Relaxed structures: TiNbN2

Biaxial strain was applied to TiNbN2 in the (001) plane. Positive strain is tensile. Indices refer to the conventional cell of the ordered crystal (C2/m). On the cubic axes of the simpler crystal in which Ti and Nb aren't told apart, (001) is of the type {331}. The atoms and the rest of the lattice relaxed, so that the only stress is the imposed one.

TiNbN2 (C2/m), -1% biaxial strain in the (001) plane, relaxed in PBEsol (VASP):
{"group": "C2/m", "cell": {"a": 13.101, "b": 2.994, "c": 6.146, "beta": 102.62}, "sites": [["N", "4i", 0.0041, 0, 0.2632], ["N", "4i", 0.1666, 0.5, 0.5756], ["N", "4i", 0.1676, 0.5, 0.097], ["Nb", "2b", 0, 0.5, 0], ["Nb", "4i", 0.1657, 0, 0.8315], ["Ti", "2d", 0, 0.5, 0.5], ["Ti", "4i", 0.1664, 0, 0.3409]]}

TiNbN2 (C2/m), -2% biaxial strain in the (001) plane, relaxed in PBEsol (VASP):
{"group": "C2/m", "cell": {"a": 12.968, "b": 2.963, "c": 6.187, "beta": 102.07}, "sites": [["N", "4i", 0.0049, 0, 0.2638], ["N", "4i", 0.1663, 0.5, 0.5753], ["N", "4i", 0.168, 0.5, 0.0973], ["Nb", "2b", 0, 0.5, 0], ["Nb", "4i", 0.1651, 0, 0.8314], ["Ti", "2d", 0, 0.5, 0.5], ["Ti", "4i", 0.167, 0, 0.3408]]}

TiNbN2 (C2/m), -3% biaxial strain in the (001) plane, relaxed in PBEsol (VASP):
{"group": "C2/m", "cell": {"a": 12.836, "b": 2.933, "c": 6.23, "beta": 101.54}, "sites": [["N", "4i", 0.0055, 0, 0.2644], ["N", "4i", 0.166, 0.5, 0.575], ["N", "4i", 0.1684, 0.5, 0.0977], ["Nb", "2b", 0, 0.5, 0], ["Nb", "4i", 0.1645, 0, 0.8313], ["Ti", "2d", 0, 0.5, 0.5], ["Ti", "4i", 0.1676, 0, 0.341]]}

TiNbN2 (C2/m), -3% biaxial strain in the (001) plane, other dimensions held, relaxed in PBEsol (VASP):
{"group": "C2/m", "cell": {"a": 12.837, "b": 2.933, "c": 6.095, "beta": 102.77}, "sites": [["N", "4i", 0.0049, 0, 0.2641], ["N", "4i", 0.1665, 0.5, 0.5751], ["N", "4i", 0.1679, 0.5, 0.0982], ["Nb", "2b", 0, 0.5, 0], ["Nb", "4i", 0.1651, 0, 0.832], ["Ti", "2d", 0, 0.5, 0.5], ["Ti", "4i", 0.1669, 0, 0.3404]]}
